Relaxed structures: Pt2GeSi

In Pt2GeSi, every Ge atom was replaced by Ti, Pd, Sn or Ta. Each began in the structure of Pt2GeSi, and the atoms and the lattice relaxed within its symmetry.

Pt2PdSi (Pmc21), unstable to distortion according to a learned potential, relaxed in PBE (doubtful: the cell's symmetry or starting geometry may have kept it from a lower structure):
{"group": "Pmc2_1", "cell": {"a": 2.835, "b": 8.392, "c": 5.133}, "sites": [["Pd", "2b", 0.5, 0.1674, 0.1029], ["Pt", "2a", 0, 0.1213, 0.5865], ["Pt", "2b", 0.5, 0.4244, 0.4559], ["Si", "2a", 0, 0.3456, 0.8547]]}

Pt2SnSi (Pmc21), relaxed in PBE:
{"group": "Pmc2_1", "cell": {"a": 3.81, "b": 6.488, "c": 5.87}, "sites": [["Pt", "2a", 0, 0.1061, 0.5294], ["Pt", "2b", 0.5, 0.4671, 0.4908], ["Si", "2a", 0, 0.3714, 0.7977], ["Sn", "2b", 0.5, 0.1489, 0.1821]]}

Pt2PdSi (Pmc21), held on the lattice of Pt2GeSi, relaxed in PBE:
{"group": "Pmc2_1", "cell": {"a": 3.7, "b": 6.083, "c": 5.744}, "sites": [["Pd", "2b", 0.5, 0.0948, 0.1925], ["Pt", "2a", 0, 0.2341, 0.5232], ["Pt", "2b", 0.5, 0.4436, 0.8548], ["Si", "2a", 0, 0.1829, 0.9295]]}
